Relaxed structures: Y2MnSnO6

One point defect at a time was put into Y2MnSnO6: O vacancy (site 2 of 2); Sn vacancy; H interstitial. The perfect cell has 40 atoms. Its lattice was held, and the atoms relaxed.

Y2MnSnO6 (R3), spin-polarized, relaxed in r2SCAN:
{"group": "R3", "cell": {"a": 5.586, "c": 14.512}, "sites": [["Mn", "3a", 0, 0, 0.2212], ["O", "9b", 0.0511, 0.3451, 0.7785], ["O", "9b", 0.0595, 0.691, 0.2821], ["Sn", "3a", 0, 0, 0.7117], ["Y", "3a", 0, 0, 0.4966], ["Y", "3a", 0, 0, 0.9989]]}

Y2MnSnO6 (R3), spin-polarized, relaxed in PBEsol:
{"group": "R3", "cell": {"a": 5.562, "c": 14.451}, "sites": [["Mn", "3a", 0, 0, 0.7782], ["O", "9b", 0.0152, 0.3855, 0.5546], ["O", "9b", 0.0249, 0.7248, 0.3854], ["Sn", "3a", 0, 0, 0.2877], ["Y", "3a", 0, 0, 0.0011], ["Y", "3a", 0, 0, 0.5031]]}

A neutral O vacancy (site 2 of 2) in Y2MnSnO6 (R3), 40-atom cell, spin-polarized, relaxed in r2SCAN:
39
Lattice="5.5856 3.2248 -4.8373 -5.5856 3.2248 -4.8373 0 6.4497 4.8373" pbc="T T T"
Y 2.81 4.863 -7.192
Y 0.017 9.626 -7.186
O -0.763 4.68 -6.558
O 1.864 6.782 -6.522
O -1.036 7.76 -6.425
Sn 0.107 6.288 -5.419
Y 5.558 3.251 -4.83
Y -2.757 8.024 -4.823
Y 2.78 8.064 -4.813
O -2.076 3.057 -4.091
O 3.439 3.084 -4.128
O -4.683 5.136 -4.114
O 3.982 6.306 -4.086
O -1.921 9.962 -4.15
O 1.185 11.237 -4.062
O -1.656 6.355 -3.97
O 0.72 7.957 -4.018
Mn -2.796 4.829 -3.19
Mn -0.014 9.734 -3.247
Mn 2.914 4.814 -3.109
Y -0.039 6.549 -2.354
O 1.782 3.505 -1.686
O 2.129 6.358 -1.703
O -0.658 1.58 -1.636
O -1.044 4.69 -1.61
O -3.504 6.41 -1.562
O -1.041 8.313 -1.58
O 4.582 8.294 -1.632
O -3.921 9.493 -1.62
O 1.679 9.509 -1.614
Sn 0.013 3.249 -0.652
Sn 2.78 8.048 -0.703
Sn -2.833 8.077 -0.623
Y -0.037 9.653 -0.055
O 1.158 7.92 0.669
O 0.725 4.646 0.764
O -1.914 6.743 0.767
Mn -0.014 6.421 1.613
Y 2.747 8.05 2.421

A neutral O vacancy (site 2 of 2) in Y2MnSnO6 (R3), 40-atom cell, spin-polarized, relaxed in PBEsol:
39
Lattice="5.562 3.2112 -4.8171 -5.562 3.2112 -4.8171 0 6.4225 4.8171" pbc="T T T"
Y 2.802 4.844 -7.164
Y 0.021 9.591 -7.16
O -0.765 4.631 -6.55
O 1.878 6.765 -6.506
O -1.045 7.741 -6.408
Sn 0.105 6.259 -5.416
Y 5.533 3.239 -4.814
Y -2.748 7.988 -4.801
Y 2.766 8.028 -4.79
O -2.064 3.054 -4.062
O 3.426 3.082 -4.099
O -4.658 5.109 -4.083
O 3.953 6.275 -4.055
O -1.908 9.911 -4.128
O 0.716 7.946 -3.987
O 1.17 11.193 -4.028
O -1.669 6.323 -3.937
Mn -2.785 4.807 -3.179
Mn -0.015 9.699 -3.241
Mn 2.933 4.783 -3.08
Y -0.04 6.524 -2.358
O 1.795 3.495 -1.686
O 2.114 6.309 -1.708
O -0.655 1.558 -1.636
O -1.047 4.685 -1.605
O -3.494 6.367 -1.553
O -1.019 8.273 -1.565
O 4.579 8.265 -1.632
O -3.917 9.461 -1.619
O 1.66 9.49 -1.604
Sn 0.014 3.236 -0.657
Sn 2.766 8.011 -0.714
Sn -2.823 8.042 -0.624
Y -0.037 9.612 -0.056
O 1.143 7.884 0.677
O 0.726 4.635 0.776
O -1.904 6.705 0.783
Mn -0.018 6.394 1.594
Y 2.73 8.012 2.401

A neutral Sn vacancy in Y2MnSnO6 (R3), 40-atom cell, spin-polarized, relaxed in r2SCAN:
{"group": "R3", "cell": {"a": 11.171, "c": 14.512}, "sites": [["Mn", "3a", 0, 0, 0.2187], ["Mn", "9b", 0.1606, 0.8267, 0.5443], ["O", "9b", 0.0037, 0.8153, 0.4506], ["O", "9b", 0.0102, 0.1983, 0.9463], ["O", "9b", 0.011, 0.3137, 0.4447], ["O", "9b", 0.0131, 0.6513, 0.6159], ["O", "9b", 0.0236, 0.8629, 0.1093], ["O", "9b", 0.0455, 0.181, 0.6113], ["O", "9b", 0.1732, 0.7077, 0.461], ["O", "9b", 0.177, 0.4855, 0.9469], ["Sn", "9b", 0.1686, 0.3395, 0.044], ["Y", "3a", 0, 0, 0.5157], ["Y", "3a", 0, 0, 0.9918], ["Y", "9b", 0.0018, 0.5009, 0.4936], ["Y", "9b", 0.1775, 0.3599, 0.3328]]}

A neutral Sn vacancy in Y2MnSnO6 (R3), 40-atom cell, spin-polarized, relaxed in PBEsol:
{"group": "R3", "cell": {"a": 11.124, "c": 14.451}, "sites": [["Mn", "3a", 0, 0, 0.2195], ["Mn", "9b", 0.1608, 0.8269, 0.5439], ["O", "9b", 0.0063, 0.8173, 0.4508], ["O", "9b", 0.0087, 0.197, 0.9455], ["O", "9b", 0.0126, 0.3149, 0.4455], ["O", "9b", 0.0132, 0.6522, 0.6149], ["O", "9b", 0.0222, 0.8628, 0.1095], ["O", "9b", 0.0447, 0.1811, 0.611], ["O", "9b", 0.1728, 0.7074, 0.4605], ["O", "9b", 0.1764, 0.4859, 0.9466], ["Sn", "9b", 0.1688, 0.3395, 0.0446], ["Y", "3a", 0, 0, 0.5163], ["Y", "3a", 0, 0, 0.9924], ["Y", "9b", 0.0018, 0.5011, 0.4943], ["Y", "9b", 0.1771, 0.3592, 0.3329]]}

A neutral H interstitial in Y2MnSnO6 (R3), 40-atom cell, spin-polarized, relaxed in r2SCAN:
41
Lattice="5.5856 3.2248 -4.8373 -5.5856 3.2248 -4.8373 0 6.4497 4.8373" pbc="T T T"
H 0.162 5.122 -7.526
Y 0.009 9.682 -7.195
O -1.067 7.911 -6.377
O -0.773 4.858 -6.285
O 1.802 6.665 -6.317
Sn 0.014 6.502 -5.365
Y -2.789 8.103 -4.795
Y -0.033 3.26 -4.748
O 3.527 3.103 -4.08
O -4.659 5.157 -4.1
O 4.019 6.336 -4.054
O -2.136 3.124 -4.026
O 0.881 5.134 -3.987
O -1.572 6.435 -3.974
O 0.771 7.889 -3.993
O -1.907 9.991 -4.042
O 0.745 11.398 -3.488
Mn -2.784 4.882 -3.165
Mn 2.806 4.869 -3.192
Mn -0.082 9.494 -3.158
Y -2.766 1.652 -2.354
Y 2.777 1.687 -2.368
Y 0.04 6.428 -2.268
O -3.446 6.262 -1.681
O -3.968 9.599 -1.731
O -0.672 1.634 -1.626
O 1.796 3.539 -1.604
O -1.093 4.665 -1.572
O 2.159 6.43 -1.589
O -0.969 8.337 -1.588
O 4.602 8.314 -1.586
O 1.687 9.538 -1.566
Sn -2.8 8.076 -0.735
Sn 0.022 3.26 -0.625
Sn 2.805 8.114 -0.63
Y 0.021 0.075 -0.067
Y -2.748 4.852 0.056
O 1.195 7.993 0.739
O 0.699 4.706 0.757
O -1.882 6.746 0.815
Mn 0.022 6.491 1.621

A neutral H interstitial in Y2MnSnO6 (R3), 40-atom cell, spin-polarized, relaxed in PBEsol:
41
Lattice="5.562 3.2112 -4.8171 -5.562 3.2112 -4.8171 0 6.4225 4.8171" pbc="T T T"
H 0.104 5.063 -7.44
Y 0.009 9.637 -7.168
O -0.773 4.844 -6.268
O 1.84 6.628 -6.277
O -1.056 7.888 -6.338
Sn 0.033 6.475 -5.337
Y -2.77 8.062 -4.776
Y -0.058 3.244 -4.749
O 3.512 3.102 -4.052
O -4.606 5.115 -4.064
O -2.13 3.208 -3.969
O 0.873 5.097 -3.954
O 4.005 6.308 -4.011
O 0.794 7.857 -3.958
O -1.901 9.945 -4.02
O -1.573 6.39 -3.937
O 0.714 11.346 -3.453
Mn 2.779 4.851 -3.199
Mn -0.085 9.443 -3.188
Mn -2.78 4.845 -3.098
Y -2.757 1.641 -2.392
Y 2.764 1.69 -2.373
Y 0.029 6.414 -2.246
O -3.405 6.145 -1.754
O -4.023 9.61 -1.792
O -0.696 1.617 -1.604
O 1.806 3.532 -1.601
O -1.105 4.656 -1.566
O 2.148 6.384 -1.592
O -0.966 8.334 -1.611
O 4.605 8.277 -1.579
O 1.674 9.512 -1.578
Sn -2.844 8.035 -0.773
Sn 0.027 3.242 -0.628
Sn 2.789 8.084 -0.644
Y 0.024 0.064 -0.057
Y -2.705 4.844 0.079
O 1.167 7.966 0.731
O 0.702 4.694 0.768
O -1.768 6.699 0.833
Mn 0.043 6.476 1.635
